Relaxed structures: BiSbSeTe2

Hydrostatic pressure was applied to BiSbSeTe2. The atoms and the lattice relaxed at each pressure.

BiSbSeTe2 (C2), unstable to distortion according to a learned potential, relaxed in r2SCAN+D3(BJ) (VASP):
{"group": "C2", "cell": {"a": 10.926, "b": 8.141, "c": 7.515, "beta": 104.21}, "sites": [["Bi", "4c", 0.1802, 0.3588, 0.4538], ["Sb", "4c", 0.1824, 0.6299, 0.97], ["Se", "4c", 0.165, 0.0515, 0.7098], ["Te", "2a", 0, 0.3812, 0], ["Te", "2b", 0, 0.6199, 0.5], ["Te", "4c", 0.1419, 0.9593, 0.2019]]}

BiSbSeTe2 (C2), unstable to distortion according to a learned potential, relaxed in optB88-vdW (SIESTA):
{"group": "C2", "cell": {"a": 11.231, "b": 8.107, "c": 7.672, "beta": 105.63}, "sites": [["Bi", "4c", 0.178, 0.3511, 0.4544], ["Sb", "4c", 0.1825, 0.6396, 0.9688], ["Se", "4c", 0.1603, 0.0478, 0.7058], ["Te", "2a", 0, 0.3855, 0], ["Te", "2b", 0, 0.6207, 0.5], ["Te", "4c", 0.1376, 0.9584, 0.2001]]}

BiSbSeTe2 (C2), at 1 GPa, relaxed in PBEsol (VASP):
{"group": "C2", "cell": {"a": 10.629, "b": 7.743, "c": 7.439, "beta": 106.05}, "sites": [["Bi", "4c", 0.1776, 0.342, 0.4462], ["Sb", "4c", 0.1833, 0.6487, 0.9609], ["Se", "4c", 0.1565, 0.0494, 0.7093], ["Te", "2a", 0, 0.3826, 0], ["Te", "2b", 0, 0.6273, 0.5], ["Te", "4c", 0.1318, 0.9551, 0.2017]]}

BiSbSeTe2 (C2), at 1 GPa, relaxed in r2SCAN+D3(BJ) (VASP):
{"group": "C2", "cell": {"a": 10.808, "b": 7.954, "c": 7.477, "beta": 105.03}, "sites": [["Bi", "4c", 0.1796, 0.3509, 0.4521], ["Sb", "4c", 0.1839, 0.6377, 0.969], ["Se", "4c", 0.1609, 0.0516, 0.7081], ["Te", "2a", 0, 0.3841, 0], ["Te", "2b", 0, 0.6204, 0.5], ["Te", "4c", 0.138, 0.9575, 0.2016]]}

BiSbSeTe2 (C2), at 1 GPa, relaxed in optB88-vdW (SIESTA):
{"group": "C2", "cell": {"a": 11.093, "b": 7.982, "c": 7.631, "beta": 105.99}, "sites": [["Bi", "4c", 0.1769, 0.3472, 0.4518], ["Sb", "4c", 0.1825, 0.6437, 0.9661], ["Se", "4c", 0.1577, 0.0479, 0.7061], ["Te", "2a", 0, 0.3847, 0], ["Te", "2b", 0, 0.6236, 0.5], ["Te", "4c", 0.1352, 0.9571, 0.2008]]}

BiSbSeTe2 (C2), at 2 GPa, relaxed in PBEsol (VASP) (doubtful: the k-mesh, or the interpolation on it, may be too coarse):
{"group": "C2", "cell": {"a": 10.173, "b": 7.682, "c": 7.55, "beta": 107.9}, "sites": [["Bi", "4c", 0.1844, 0.3349, 0.433], ["Sb", "4c", 0.1972, 0.6569, 0.9638], ["Se", "4c", 0.1378, 0.0709, 0.6949], ["Te", "2a", 0, 0.3937, 0], ["Te", "2b", 0, 0.6165, 0.5], ["Te", "4c", 0.1189, 0.9322, 0.1983]]}

BiSbSeTe2 (C2), at 2 GPa, relaxed in r2SCAN+D3(BJ) (VASP):
{"group": "C2", "cell": {"a": 10.704, "b": 7.839, "c": 7.442, "beta": 105.48}, "sites": [["Bi", "4c", 0.1788, 0.3462, 0.4502], ["Sb", "4c", 0.1843, 0.642, 0.967], ["Se", "4c", 0.1583, 0.0518, 0.7076], ["Te", "2a", 0, 0.3847, 0], ["Te", "2b", 0, 0.6221, 0.5], ["Te", "4c", 0.1356, 0.9564, 0.2016]]}

BiSbSeTe2 (C2), at 2 GPa, relaxed in optB88-vdW (SIESTA):
{"group": "C2", "cell": {"a": 10.963, "b": 7.889, "c": 7.593, "beta": 106.19}, "sites": [["Bi", "4c", 0.1759, 0.3443, 0.4496], ["Sb", "4c", 0.1826, 0.6461, 0.963], ["Se", "4c", 0.1558, 0.0481, 0.7067], ["Te", "2a", 0, 0.3837, 0], ["Te", "2b", 0, 0.6267, 0.5], ["Te", "4c", 0.1334, 0.9563, 0.2017]]}

BiSbSeTe2 (C2), at 3 GPa, relaxed in PBEsol (VASP) (doubtful: the k-mesh, or the interpolation on it, may be too coarse):
{"group": "C2", "cell": {"a": 10.063, "b": 7.632, "c": 7.517, "beta": 107.91}, "sites": [["Bi", "4c", 0.1846, 0.3334, 0.4298], ["Sb", "4c", 0.1976, 0.658, 0.9598], ["Se", "4c", 0.1363, 0.0732, 0.6955], ["Te", "2a", 0, 0.3925, 0], ["Te", "2b", 0, 0.6176, 0.5], ["Te", "4c", 0.1178, 0.9303, 0.199]]}

BiSbSeTe2 (C2), at 3 GPa, relaxed in r2SCAN+D3(BJ) (VASP):
{"group": "C2", "cell": {"a": 10.601, "b": 7.755, "c": 7.412, "beta": 105.8}, "sites": [["Bi", "4c", 0.1781, 0.343, 0.4484], ["Sb", "4c", 0.1844, 0.6448, 0.9648], ["Se", "4c", 0.1563, 0.0523, 0.7073], ["Te", "2a", 0, 0.3846, 0], ["Te", "2b", 0, 0.6239, 0.5], ["Te", "4c", 0.1339, 0.9556, 0.2018]]}

BiSbSeTe2 (C2), at 3 GPa, relaxed in optB88-vdW (SIESTA):
{"group": "C2", "cell": {"a": 10.842, "b": 7.824, "c": 7.555, "beta": 106.34}, "sites": [["Bi", "4c", 0.175, 0.3422, 0.4477], ["Sb", "4c", 0.1827, 0.6483, 0.9604], ["Se", "4c", 0.1544, 0.0489, 0.7068], ["Te", "2a", 0, 0.3832, 0], ["Te", "2b", 0, 0.6288, 0.5], ["Te", "4c", 0.132, 0.9547, 0.2021]]}
